Crystal record: ZnBiAsSe (R3m)

ZnBiAsSe was modelled from ZnInAsSe (R3m) by replacing In by Bi.

The geometry is from r2SCAN (our DFT code, 500 eV cutoff) under symmetry constraints. Values from the hybrid HSE06 (our DFT code) and PBEsol (our DFT code) follow a separate relaxation.

Computing times, on virtual CPUs of a shared AMD EPYC server
Method | k-points | One run
r2SCAN (our DFT code) | 10×10×10 | 1.8 min on 1 CPU
r2SCAN (GPAW) | 10×10×10 | not given
PBEsol (our DFT code) | 10×10×10 | 67 s on 1 CPU
MVS (VASP) | 10×10×10 | not given
LAK (VASP) | 10×10×10 | not given
DD-PBE0 (our DFT code) | 6×6×6 | 58 s on 2 CPUs
HSE06 (our DFT code) | 10×10×10 | 77 s on 12 CPUs
RPA@r2SCAN (VASP) | n/a | not given
One run is the wall time to compute the 4-atom cell from scratch, at fixed geometry with those k-points, plus any analysis of its bands, orbitals and charges, which differs between methods. One run of DD-PBE0 (our DFT code) leaves out the run for its permittivity. The RPA's time for a cell covers about twenty starts of its program, on the primitive cell and several k-meshes, which count as one run.

The cell's proportions changed by 26% as it relaxed. A machine-learned potential finds that this structure, once disturbed, distorts and gains at least 48 meV per atom. Spin-orbit coupling is left out of the properties listed below, though the crystal holds Bi.

data_ZnBiAsSe
_symmetry_space_group_name_H-M 'R3m'
_symmetry_Int_Tables_number 160
_cell_length_a 4.033
_cell_length_b 4.033
_cell_length_c 25.274
_cell_angle_alpha 90
_cell_angle_beta 90
_cell_angle_gamma 120
loop_
_atom_site_label
_atom_site_fract_x
_atom_site_fract_y
_atom_site_fract_z
Zn1 0 0 0.0015
As1 0 0 0.104
Se1 0 0 0.6423
Bi1 0 0 0.4964

Zn has 1 As at 2.59 and 3 Se at 2.42 Å; Bi has 3 As at 2.77 Å.

At 0 K, r2SCAN finds no imaginary vibration at the zone centre, though PBEsol finds it unstable against strain. The RPA's numerical error is about 5 meV per atom in a crystal with a clear gap and 15 in one without, or at times three times that, so it doesn't resolve smaller differences. In RPA@r2SCAN (VASP), at the r2SCAN geometry, this crystal's formation energy from the elements is −0.306 eV/atom.

Property | r2SCAN | HSE06 | PBEsol
Band gap (eV) | 0.44 | 0.57 | 0.06
Formation energy (eV/atom) | −0.326 | −0.332 | −0.198
Volume per atom (Å³) | 29.67 | 30.09 | 28.68
Harmonic-mean electron mass (m_e) | n/a | 0.120 | n/a
Harmonic-mean hole mass (m_e) | 0.31 | 0.30 | n/a
Highest TO phonon at Γ (cm⁻¹) | 230 | 231 | 230

In r2SCAN the gap is indirect; the valence edge is mainly As p and Se p. MVS in the program VASP disagrees on the harmonic-mean electron mass, giving 0.439 m_e.